Relaxed structures: BaSi6N8

Shear strain was applied to BaSi6N8 between [001] and [010]. The strain is the decrease of the right angle between them, in hundredths of a radian. Only the atoms relaxed in the strained cells.

BaSi6N8 (Imm2), +1.8% shear strain between [001] and [010], relaxed in r2SCAN (VASP):
{"group": "Cm", "cell": {"a": 10.454, "b": 7.935, "c": 4.84, "beta": 116.54}, "sites": [["Ba", "2a", 0.4988, 0, 0.3393], ["N", "2a", 0.1819, 0, 0.8845], ["N", "2a", 0.3173, 0.5, 0.5192], ["N", "4b", 0.0004, 0.2847, 0.7963], ["N", "4b", 0.202, 0.1798, 0.4057], ["N", "4b", 0.2987, 0.3208, 0.0024], ["Si", "2a", 0.1284, 0, 0.4873], ["Si", "2a", 0.3716, 0.5, 0.2273], ["Si", "4b", 0.1608, 0.2013, 0.0141], ["Si", "4b", 0.339, 0.299, 0.6903]]}

BaSi6N8 (Imm2), +1.8% shear strain between [001] and [010], relaxed in PBEsol (VASP):
{"group": "Cm", "cell": {"a": 10.463, "b": 7.936, "c": 4.838, "beta": 116.51}, "sites": [["Ba", "2a", 0.4986, 0, 0.3373], ["N", "2a", 0.1827, 0, 0.8867], ["N", "2a", 0.3163, 0.5, 0.5196], ["N", "4b", 0.0005, 0.2872, 0.7916], ["N", "4b", 0.2006, 0.1808, 0.4059], ["N", "4b", 0.3003, 0.3197, 0.0056], ["Si", "2a", 0.1275, 0, 0.4875], ["Si", "2a", 0.3725, 0.5, 0.2292], ["Si", "4b", 0.1605, 0.2019, 0.0139], ["Si", "4b", 0.3393, 0.2985, 0.6905]]}

BaSi6N8 (Imm2), +3.6% shear strain between [001] and [010], relaxed in r2SCAN (VASP):
{"group": "Cm", "cell": {"a": 10.377, "b": 7.935, "c": 4.84, "beta": 115.72}, "sites": [["Ba", "2a", 0.4973, 0, 0.3379], ["N", "2a", 0.1815, 0, 0.8845], ["N", "2a", 0.3168, 0.5, 0.5186], ["N", "4b", 0.0009, 0.2847, 0.7964], ["N", "4b", 0.2025, 0.18, 0.4062], ["N", "4b", 0.2991, 0.3211, 0.0029], ["Si", "2a", 0.1285, 0, 0.4888], ["Si", "2a", 0.3717, 0.5, 0.2259], ["Si", "4b", 0.1607, 0.2015, 0.015], ["Si", "4b", 0.339, 0.2993, 0.6893]]}

BaSi6N8 (Imm2), +3.6% shear strain between [001] and [010], relaxed in PBEsol (VASP):
{"group": "Cm", "cell": {"a": 10.386, "b": 7.936, "c": 4.839, "beta": 115.68}, "sites": [["Ba", "2a", 0.4971, 0, 0.3357], ["N", "2a", 0.1822, 0, 0.8866], ["N", "2a", 0.3157, 0.5, 0.5189], ["N", "4b", 0.001, 0.2871, 0.7918], ["N", "4b", 0.2011, 0.181, 0.4063], ["N", "4b", 0.3008, 0.3199, 0.0061], ["Si", "2a", 0.1275, 0, 0.4891], ["Si", "2a", 0.3725, 0.5, 0.2277], ["Si", "4b", 0.1604, 0.2021, 0.0149], ["Si", "4b", 0.3392, 0.2986, 0.6894]]}

BaSi6N8 (Imm2), +5.4% shear strain between [001] and [010], relaxed in r2SCAN (VASP):
{"group": "Cm", "cell": {"a": 10.3, "b": 7.935, "c": 4.841, "beta": 114.9}, "sites": [["Ba", "2a", 0.4962, 0, 0.3369], ["N", "2a", 0.181, 0, 0.8844], ["N", "2a", 0.3163, 0.5, 0.5179], ["N", "4b", 0.0013, 0.2846, 0.7966], ["N", "4b", 0.2029, 0.1802, 0.4066], ["N", "4b", 0.2994, 0.3215, 0.0031], ["Si", "2a", 0.1285, 0, 0.4904], ["Si", "2a", 0.3717, 0.5, 0.2245], ["Si", "4b", 0.1605, 0.2016, 0.0159], ["Si", "4b", 0.3389, 0.2994, 0.6883]]}

BaSi6N8 (Imm2), +5.4% shear strain between [001] and [010], relaxed in PBEsol (VASP):
{"group": "Cm", "cell": {"a": 10.309, "b": 7.936, "c": 4.84, "beta": 114.86}, "sites": [["Ba", "2a", 0.4956, 0, 0.3345], ["N", "2a", 0.1816, 0, 0.8865], ["N", "2a", 0.3152, 0.5, 0.5181], ["N", "4b", 0.0015, 0.2871, 0.792], ["N", "4b", 0.2016, 0.1811, 0.4068], ["N", "4b", 0.3012, 0.3202, 0.0065], ["Si", "2a", 0.1275, 0, 0.4907], ["Si", "2a", 0.3726, 0.5, 0.2262], ["Si", "4b", 0.1603, 0.2022, 0.0159], ["Si", "4b", 0.3392, 0.2988, 0.6884]]}
